Relaxed structures: CdSnS2

In CdSnS2, every Cd atom was replaced by Mg, Zn or Hg. Each began in the structure of CdSnS2, and the atoms and the lattice relaxed within its symmetry.

CdSnS2 (P-6m2), unstable to distortion according to a learned potential, relaxed in rev-vdW-DF2 (VASP):
{"group": "P-6m2", "cell": {"a": 4.13, "c": 16.496}, "sites": [["Cd", "2g", 0, 0, 0.1057], ["S", "2g", 0, 0, 0.3043], ["S", "2h", "1/3", "2/3", 0.13], ["Sn", "2i", "2/3", "1/3", 0.3811]]}

CdSnS2 (P-6m2), unstable to distortion according to a learned potential, relaxed in LDA (CP2K):
{"group": "P-6m2", "cell": {"a": 4.041, "c": 15.8}, "sites": [["Cd", "2g", 0, 0, 0.0973], ["S", "2g", 0, 0, 0.298], ["S", "2h", "1/3", "2/3", 0.1306], ["Sn", "2i", "2/3", "1/3", 0.3789]]}

MgSnS2 (P-6m2), unstable to distortion according to a learned potential, relaxed in rev-vdW-DF2 (VASP):
{"group": "P-6m2", "cell": {"a": 4.024, "c": 16.703}, "sites": [["Mg", "2g", 0, 0, 0.1347], ["S", "2g", 0, 0, 0.299], ["S", "2h", "1/3", "2/3", 0.1197], ["Sn", "2i", "2/3", "1/3", 0.379]]}

MgSnS2 (P-6m2), unstable to distortion according to a learned potential, relaxed in LDA (CP2K):
{"group": "P-6m2", "cell": {"a": 3.994, "c": 16.181}, "sites": [["Mg", "2g", 0, 0, 0.1337], ["S", "2g", 0, 0, 0.3], ["S", "2h", "1/3", "2/3", 0.117], ["Sn", "2i", "2/3", "1/3", 0.3807]]}

ZnSnS2 (P-6m2), unstable to distortion according to a learned potential, relaxed in LDA (CP2K):
{"group": "P-6m2", "cell": {"a": 3.764, "c": 16.693}, "sites": [["S", "2g", 0, 0, 0.2909], ["S", "2h", "1/3", "2/3", 0.1106], ["Sn", "2i", "2/3", "1/3", 0.3762], ["Zn", "2g", 0, 0, 0.1345]]}

HgSnS2 (P-6m2), unstable to distortion according to a learned potential, relaxed in rev-vdW-DF2 (VASP):
{"group": "P-6m2", "cell": {"a": 4.126, "c": 16.542}, "sites": [["Hg", "2g", 0, 0, 0.0956], ["S", "2g", 0, 0, 0.3042], ["S", "2h", "1/3", "2/3", 0.1295], ["Sn", "2i", "2/3", "1/3", 0.381]]}

HgSnS2 (P-6m2), unstable to distortion according to a learned potential, relaxed in LDA (CP2K):
{"group": "P-6m2", "cell": {"a": 4.046, "c": 15.857}, "sites": [["Hg", "2g", 0, 0, 0.0939], ["S", "2g", 0, 0, 0.2996], ["S", "2h", "1/3", "2/3", 0.1301], ["Sn", "2i", "2/3", "1/3", 0.3799]]}

HgSnS2 (P-6m2), held on the lattice of CdSnS2, relaxed in rev-vdW-DF2 (VASP):
{"group": "P-6m2", "cell": {"a": 4.129, "c": 16.504}, "sites": [["Hg", "2g", 0, 0, 0.0958], ["S", "2g", 0, 0, 0.3042], ["S", "2h", "1/3", "2/3", 0.1296], ["Sn", "2i", "2/3", "1/3", 0.381]]}

HgSnS2 (P-6m2), held on the lattice of CdSnS2, relaxed in LDA (CP2K):
{"group": "P-6m2", "cell": {"a": 4.041, "c": 15.801}, "sites": [["Hg", "2g", 0, 0, 0.0939], ["S", "2g", 0, 0, 0.2997], ["S", "2h", "1/3", "2/3", 0.1306], ["Sn", "2i", "2/3", "1/3", 0.3803]]}
